Trigonal Zn2Al7 from first principles

The starting structure is a calculated one from the Alexandria database (agm005532527).

r2SCAN: meta-GGA DFT (our DFT code), gave the structure
PBEsol: plane-wave DFT (our DFT code), relaxed for itself
MACE-MPA-0: machine-learned potential, relaxed for itself

Computing times, on virtual CPUs of a shared AMD EPYC server
Method | k-points | One run
r2SCAN (our DFT code) | 8×8×5 | 22 s on 1 CPU
r2SCAN (VASP) | 8×8×5 | not given
PBEsol (our DFT code) | 8×8×5 | 32 s on 1 CPU
r2SCAN+D3(BJ) (our DFT code) | 8×8×5 | 23 s on 1 CPU
HSE06 (our DFT code) | 8×8×5 | 83 s on 4 CPUs
HISS (our DFT code) | 8×8×5 | 88 s on 4 CPUs
MACE-MPA-0 | n/a | under 1 s on 1 CPU
One run is the wall time to compute the 9-atom cell from scratch, at fixed geometry with those k-points, plus any analysis of its bands, orbitals and charges, which differs between methods.

The density of states is a broadened average over interpolated bands, and can be 20% or more from the value at the Fermi level itself.

The crystal is trigonal, P-31m (No. 162), with a = 4.852 Å, c = 6.934 Å. Its sites are Al 1a (0, 0, 0), 6k (0, 0.3347, 0.332); Zn 2c (1/3, 2/3, 0).

At 0 K, PBEsol finds no imaginary vibration at the zone centre. In r2SCAN it is unstable against its elements.

Property | r2SCAN | PBEsol | MACE-MPA-0
Formation energy (eV/atom) | 0.025 | 0.014 | 0.017
Volume per atom (Å³) | 15.71 | 15.83 | 16.29
Bulk modulus (GPa) | n/a | 84 | 76
Density of states at E_F (states/eV per atom) | 0.33 | 0.35 | n/a
Highest phonon at Γ (cm⁻¹) | n/a | 298 | 246

It has no band gap in r2SCAN, and the states at the Fermi level are mainly Al p and Al s. It has none in HSE06 or HISS either.